Relaxed structures: Cd3HgZn4Se8

Hydrostatic pressure was applied to Cd3HgZn4Se8. The atoms and the lattice relaxed at each pressure.

Cd3HgZn4Se8 (R3m), relaxed in r2SCAN (VASP):
{"group": "R3m", "cell": {"a": 4.164, "c": 82.517}, "sites": [["Cd", "3a", 0, 0, 0.1264], ["Cd", "3a", 0, 0, 0.6261], ["Cd", "3a", 0, 0, 0.8763], ["Hg", "3a", 0, 0, 0.7485], ["Se", "3a", 0, 0, 0.0302], ["Se", "3a", 0, 0, 0.1585], ["Se", "3a", 0, 0, 0.2802], ["Se", "3a", 0, 0, 0.402], ["Se", "3a", 0, 0, 0.5305], ["Se", "3a", 0, 0, 0.6581], ["Se", "3a", 0, 0, 0.7805], ["Se", "3a", 0, 0, 0.9084], ["Zn", "3a", 0, 0, 0.0004], ["Zn", "3a", 0, 0, 0.2506], ["Zn", "3a", 0, 0, 0.3724], ["Zn", "3a", 0, 0, 0.5009]]}

Cd3HgZn4Se8 (R3m), at 1.5 GPa, relaxed in r2SCAN (VASP):
{"group": "R3m", "cell": {"a": 4.126, "c": 81.946}, "sites": [["Cd", "3a", 0, 0, 0.1236], ["Cd", "3a", 0, 0, 0.3739], ["Cd", "3a", 0, 0, 0.8735], ["Hg", "3a", 0, 0, 0.2514], ["Se", "3a", 0, 0, 0.0916], ["Se", "3a", 0, 0, 0.2195], ["Se", "3a", 0, 0, 0.3419], ["Se", "3a", 0, 0, 0.4696], ["Se", "3a", 0, 0, 0.5981], ["Se", "3a", 0, 0, 0.7198], ["Se", "3a", 0, 0, 0.8414], ["Se", "3a", 0, 0, 0.9699], ["Zn", "3a", 0, 0, 0.4991], ["Zn", "3a", 0, 0, 0.6277], ["Zn", "3a", 0, 0, 0.7494], ["Zn", "3a", 0, 0, 0.9996]]}

Cd3HgZn4Se8 (R3m), at 1.5 GPa, relaxed in PBEsol (VASP):
{"group": "R3m", "cell": {"a": 4.103, "c": 81.347}, "sites": [["Cd", "3a", 0, 0, 0.1237], ["Cd", "3a", 0, 0, 0.3738], ["Cd", "3a", 0, 0, 0.8735], ["Hg", "3a", 0, 0, 0.2514], ["Se", "3a", 0, 0, 0.0917], ["Se", "3a", 0, 0, 0.2195], ["Se", "3a", 0, 0, 0.3418], ["Se", "3a", 0, 0, 0.4696], ["Se", "3a", 0, 0, 0.5979], ["Se", "3a", 0, 0, 0.7198], ["Se", "3a", 0, 0, 0.8415], ["Se", "3a", 0, 0, 0.9697], ["Zn", "3a", 0, 0, 0.4993], ["Zn", "3a", 0, 0, 0.6276], ["Zn", "3a", 0, 0, 0.7495], ["Zn", "3a", 0, 0, 0.9996]]}

Cd3HgZn4Se8 (R3m), at 3 GPa, relaxed in r2SCAN (VASP):
{"group": "R3m", "cell": {"a": 4.092, "c": 81.463}, "sites": [["Cd", "3a", 0, 0, 0.1266], ["Cd", "3a", 0, 0, 0.6262], ["Cd", "3a", 0, 0, 0.8764], ["Hg", "3a", 0, 0, 0.7486], ["Se", "3a", 0, 0, 0.0302], ["Se", "3a", 0, 0, 0.1586], ["Se", "3a", 0, 0, 0.2801], ["Se", "3a", 0, 0, 0.4019], ["Se", "3a", 0, 0, 0.5303], ["Se", "3a", 0, 0, 0.6582], ["Se", "3a", 0, 0, 0.7805], ["Se", "3a", 0, 0, 0.9084], ["Zn", "3a", 0, 0, 0.0004], ["Zn", "3a", 0, 0, 0.2505], ["Zn", "3a", 0, 0, 0.3723], ["Zn", "3a", 0, 0, 0.5007]]}

Cd3HgZn4Se8 (R3m), at 3 GPa, relaxed in PBEsol (VASP):
{"group": "R3m", "cell": {"a": 4.069, "c": 80.853}, "sites": [["Cd", "3a", 0, 0, 0.1266], ["Cd", "3a", 0, 0, 0.6262], ["Cd", "3a", 0, 0, 0.8764], ["Hg", "3a", 0, 0, 0.7486], ["Se", "3a", 0, 0, 0.0302], ["Se", "3a", 0, 0, 0.1586], ["Se", "3a", 0, 0, 0.2802], ["Se", "3a", 0, 0, 0.4019], ["Se", "3a", 0, 0, 0.5304], ["Se", "3a", 0, 0, 0.6582], ["Se", "3a", 0, 0, 0.7805], ["Se", "3a", 0, 0, 0.9084], ["Zn", "3a", 0, 0, 0.0004], ["Zn", "3a", 0, 0, 0.2505], ["Zn", "3a", 0, 0, 0.3723], ["Zn", "3a", 0, 0, 0.5007]]}

Cd3HgZn4Se8 (R3m), at 4.5 GPa, relaxed in r2SCAN (VASP):
{"group": "R3m", "cell": {"a": 4.061, "c": 81.034}, "sites": [["Cd", "3a", 0, 0, 0.1267], ["Cd", "3a", 0, 0, 0.6263], ["Cd", "3a", 0, 0, 0.8765], ["Hg", "3a", 0, 0, 0.7487], ["Se", "3a", 0, 0, 0.0301], ["Se", "3a", 0, 0, 0.1586], ["Se", "3a", 0, 0, 0.28], ["Se", "3a", 0, 0, 0.4018], ["Se", "3a", 0, 0, 0.5303], ["Se", "3a", 0, 0, 0.6582], ["Se", "3a", 0, 0, 0.7805], ["Se", "3a", 0, 0, 0.9084], ["Zn", "3a", 0, 0, 0.0004], ["Zn", "3a", 0, 0, 0.2505], ["Zn", "3a", 0, 0, 0.3722], ["Zn", "3a", 0, 0, 0.5007]]}

Cd3HgZn4Se8 (R3m), at 4.5 GPa, relaxed in PBEsol (VASP):
{"group": "R3m", "cell": {"a": 4.039, "c": 80.426}, "sites": [["Cd", "3a", 0, 0, 0.1235], ["Cd", "3a", 0, 0, 0.3737], ["Cd", "3a", 0, 0, 0.8733], ["Hg", "3a", 0, 0, 0.2513], ["Se", "3a", 0, 0, 0.0916], ["Se", "3a", 0, 0, 0.2195], ["Se", "3a", 0, 0, 0.3418], ["Se", "3a", 0, 0, 0.4697], ["Se", "3a", 0, 0, 0.5982], ["Se", "3a", 0, 0, 0.7199], ["Se", "3a", 0, 0, 0.8414], ["Se", "3a", 0, 0, 0.9698], ["Zn", "3a", 0, 0, 0.4994], ["Zn", "3a", 0, 0, 0.6278], ["Zn", "3a", 0, 0, 0.7495], ["Zn", "3a", 0, 0, 0.9996]]}

Cd3HgZn4Se8 (R3m), at 6 GPa, relaxed in r2SCAN (VASP):
{"group": "R3m", "cell": {"a": 4.032, "c": 80.66}, "sites": [["Cd", "3a", 0, 0, 0.1234], ["Cd", "3a", 0, 0, 0.3736], ["Cd", "3a", 0, 0, 0.8732], ["Hg", "3a", 0, 0, 0.2513], ["Se", "3a", 0, 0, 0.0916], ["Se", "3a", 0, 0, 0.2196], ["Se", "3a", 0, 0, 0.3418], ["Se", "3a", 0, 0, 0.4698], ["Se", "3a", 0, 0, 0.5983], ["Se", "3a", 0, 0, 0.72], ["Se", "3a", 0, 0, 0.8413], ["Se", "3a", 0, 0, 0.9699], ["Zn", "3a", 0, 0, 0.4993], ["Zn", "3a", 0, 0, 0.6278], ["Zn", "3a", 0, 0, 0.7495], ["Zn", "3a", 0, 0, 0.9996]]}

Cd3HgZn4Se8 (R3m), at 6 GPa, relaxed in PBEsol (VASP):
{"group": "R3m", "cell": {"a": 4.01, "c": 80.045}, "sites": [["Cd", "3a", 0, 0, 0.1268], ["Cd", "3a", 0, 0, 0.6264], ["Cd", "3a", 0, 0, 0.8766], ["Hg", "3a", 0, 0, 0.7487], ["Se", "3a", 0, 0, 0.0301], ["Se", "3a", 0, 0, 0.1587], ["Se", "3a", 0, 0, 0.2801], ["Se", "3a", 0, 0, 0.4017], ["Se", "3a", 0, 0, 0.5303], ["Se", "3a", 0, 0, 0.6582], ["Se", "3a", 0, 0, 0.7804], ["Se", "3a", 0, 0, 0.9084], ["Zn", "3a", 0, 0, 0.0003], ["Zn", "3a", 0, 0, 0.2504], ["Zn", "3a", 0, 0, 0.3721], ["Zn", "3a", 0, 0, 0.5006]]}
